Crystal record: TaV2W3 (P4/mmm)

The starting structure is a calculated one from the Alexandria database (agm005787900).

Our DFT code relaxed the cell in r2SCAN, with our DFT code's soft PAW datasets, plane waves to 500 eV, Gaussian smearing of 0.1 eV. That geometry also served for the hybrid HSE06 (our DFT code). A copy was also relaxed with PBEsol (our DFT code) and the machine-learned potential SevenNet-l3i5.

Computing times, on virtual CPUs of a shared AMD EPYC server
Method | k-points | One run
r2SCAN (our DFT code) | 12×12×4 | 45 s on 1 CPU
r2SCAN (VASP) | 12×12×4 | not given
PBEsol (our DFT code) | 12×12×4 | 27 s on 1 CPU
r2SCAN+SOC (our DFT code) | 12×12×4 | 81 s on 1 CPU
r2SCAN-L (VASP) | 12×12×4 | not given
HSE06 (our DFT code) | 11×11×4 | 42 s on 6 CPUs
SevenNet-l3i5 | n/a | under 1 s on 1 CPU
One run is the wall time to compute the 6-atom cell from scratch, at fixed geometry with those k-points, plus any analysis of its bands, orbitals and charges, which differs between methods.

HSE06 tends to make a metal's bands too wide and its moments too large, so a GGA is often nearer to measurement. The density of states is a broadened average over interpolated bands, and can be 20% or more from the value at the Fermi level itself.

{"space_group": "P4/mmm (No. 123)", "abc_angstrom": [3.123, 3.123, 9.376], "angles": [90, 90, 90], "sites": [["V", "2g", 0, 0, 0.3374], ["Ta", "1a", 0, 0, 0], ["W", "1d", 0.5, 0.5, 0.5], ["W", "2h", 0.5, 0.5, 0.1783]]}

At 0 K, PBEsol finds no imaginary vibration at the zone centre.

Property | r2SCAN | HSE06 | PBEsol | SevenNet-l3i5
Formation energy (eV/atom) | −0.059 | n/a | −0.062 | −0.157
Volume per atom (Å³) | 15.24 | n/a | 14.98 | 15.48
Bulk modulus (GPa) | n/a | n/a | 261 | 252
Density of states at E_F (states/eV per atom) | 0.80 | 0.69 | 0.78 | n/a
Shear modulus (GPa) | n/a | n/a | 70 | 53
Debye temperature from elasticity (K) | n/a | n/a | 290 | 254
Highest phonon at Γ (cm⁻¹) | n/a | n/a | 309 | 240

It has no band gap in r2SCAN, and the states at the Fermi level are mainly W d and V d. It has none in HSE06 either.